Relaxed structures: Mg4SSe3

The S and Se atoms of Mg4SSe3 were arranged in different patterns on the sites that they share. All patterns used one cell of 16 atoms with 8 of these sites, and the atoms and the lattice relaxed.

Mg4SSe3 (Cm), Cm order with 46% unlike pairs, relaxed in PBEsol (VASP):
{"group": "Cm", "cell": {"a": 13.377, "b": 8.341, "c": 9.844, "beta": 132.8}, "sites": [["Mg", "2a", 0.0739, 0, 0.6582], ["Mg", "2a", 0.0912, 0.5, 0.6686], ["Mg", "2a", 0.169, 0, 0.3361], ["Mg", "2a", 0.172, 0.5, 0.343], ["Mg", "4b", 0.3321, 0.2585, 0.1731], ["Mg", "4b", 0.411, 0.2554, 0.8301], ["S", "2a", 0.2751, 0.5, 0.6672], ["S", "2a", 0.3531, 0.5, 0.3356], ["Se", "2a", 0.2695, 0, 0.6672], ["Se", "2a", 0.3602, 0, 0.3364], ["Se", "4b", 0.0227, 0.2498, 0.1691], ["Se", "4b", 0.1053, 0.2514, 0.8338]]}

Mg4SSe3 (Cc), relaxed in PBEsol (VASP):
{"group": "Cc", "cell": {"a": 8.337, "b": 14.456, "c": 7.878, "beta": 121.94}, "sites": [["Mg", "4a", 0.1197, 0.4535, 0.9847], ["Mg", "4a", 0.1231, 0.042, 0.4981], ["Mg", "4a", 0.3724, 0.2118, 0.0071], ["Mg", "4a", 0.3807, 0.2894, 0.4959], ["S", "4a", 0.0649, 0.2902, 0.8774], ["Se", "4a", 0.0648, 0.2094, 0.3788], ["Se", "4a", 0.3112, 0.4567, 0.3694], ["Se", "4a", 0.3164, 0.0435, 0.8826]]}

Mg4SSe3 (Cm), Cm order with 42% unlike pairs, relaxed in PBEsol (VASP):
{"group": "Cm", "cell": {"a": 15.202, "b": 4.17, "c": 7.221, "beta": 118.33}, "sites": [["Mg", "2a", 0.0038, 0.5, 0.6595], ["Mg", "2a", 0.0104, 0, 0.1844], ["Mg", "2a", 0.2479, 0.5, 0.5824], ["Mg", "2a", 0.2537, 0, 0.0835], ["S", "2a", 0.0635, 0.5, 0.3962], ["Se", "2a", 0.0627, 0, 0.8931], ["Se", "2a", 0.3111, 0, 0.4775], ["Se", "2a", 0.3178, 0.5, 0.9825]]}
